Computed properties of VWSi4 (F222)

VWSi4 was modelled from TiWSi4 (F222; itself made from TiSi2 by substitution) by replacing Ti by V.

Structure relaxed by LDA in the program VASP. Relaxed separately: the machine-learned potential MACE-MPA-0.

Computing times, on virtual CPUs of a shared server
Method | k-points | One run
LDA (VASP) | 11×11×11 | 4.1 min on 1 CPU
SCAN (VASP) | 11×11×11 | 9 min on 2 CPUs
MACE-MPA-0 | n/a | under 1 s on 1 CPU
One run is the wall time to compute the 6-atom cell from scratch, at fixed geometry with those k-points, plus any analysis of its bands, orbitals and charges, which differs between methods.

The density of states is a broadened average over interpolated bands, and can be 20% or more from the value at the Fermi level itself.

The crystal is orthorhombic (F222). Its primitive cell in fractional coordinates:
a, b, c = 5.843, 4.805, 4.608 Å; α, β, γ = 76.7°, 53.17°, 50.13°
Si 0.8447 0.1553 0.8447
Si 0.1553 0.8447 0.1553
Si 0.0865 0.4135 0.0865
Si 0.4135 0.0865 0.4135
V 0.5 0.5 0.5
W 0.75 0.75 0.75

Method | Formation energy (eV/atom) | Volume per atom (Å³) | Bulk modulus (GPa) | Density of states at E_F (states/eV per atom)
LDA | −0.430 | 12.82 | n/a | 0.51
MACE-MPA-0 | −0.398 | 13.08 | 245 | n/a

It has no band gap in LDA, and the states at the Fermi level are mainly V d and W d.

At 0 K, MACE-MPA-0 finds no imaginary vibration in a supercell of 48 atoms.